Monoclinic Ga2Al6N6AsP from first principles

This crystal was built from GaAl3N3As (Pm; itself made from AlN by substitution) by replacing 50% of the As by P in an ordered pattern.

Method
The geometry is from r2SCAN (VASP, 520 eV cutoff) under symmetry constraints. Values from PBEsol (VASP) and the machine-learned potential SevenNet-l3i5 follow a separate relaxation.

Computing times, on virtual CPUs of a shared Intel Xeon server
Method | k-points | One run
r2SCAN (VASP) | 6×6×6 | 4.2 min on 6 CPUs
PBEsol (VASP) | 6×6×6 | 5.2 min on 2 CPUs
mBEEF (VASP) | 6×6×6 | 6.2 min on 4 CPUs
rSCAN (VASP) | 6×6×6 | 6.7 min on 4 CPUs
HSE06 (VASP) | 6×6×6 | 71 min on 16 CPUs
SevenNet-l3i5 | n/a | 1.2 s on 1 CPU
One run is the wall time to compute the 16-atom cell from scratch, at fixed geometry with those k-points, plus any analysis of its bands, orbitals and charges, which differs between methods. HSE06 (VASP) takes its exact exchange from every second k-point along each axis.

The formation energy's elemental references include orthorhombic P.

Structure
The crystal is monoclinic (Cm). Its primitive cell in extended XYZ format, in Å:
16
Lattice="-5.3456 3.3078 -0.0287 5.3456 3.3078 0.0287 -0.0317 -3.3078 -5.8458" pbc="T T T"
N -2.028 1.654 -1.127
N 3.282 1.654 -1.093
N 0.608 3.312 -1.937
N 0.608 -0.004 -1.937
N -2.015 0.003 -3.755
N 3.33 -0.003 -3.727
Al -0.144 4.962 -1.238
Al -0.11 1.654 -1.212
Al 2.577 3.312 -1.926
Al -2.769 3.304 -1.955
Al -0.154 3.32 -3.633
Al -0.154 -0.012 -3.633
Ga -2.432 1.654 -4.858
Ga 2.984 1.654 -4.845
P 0.629 -1.654 -4.919
As 0.666 1.654 -4.945

Properties
Property | r2SCAN | PBEsol | SevenNet-l3i5
Formation energy (eV/atom) | −0.951 | −0.827 | −0.769
Volume per atom (Å³) | 12.92 | 12.94 | 13.10
Bulk modulus (GPa) | n/a | n/a | 121

It has no band gap in r2SCAN.

Stability
At 0 K, SevenNet-l3i5 finds no imaginary vibration at the zone centre.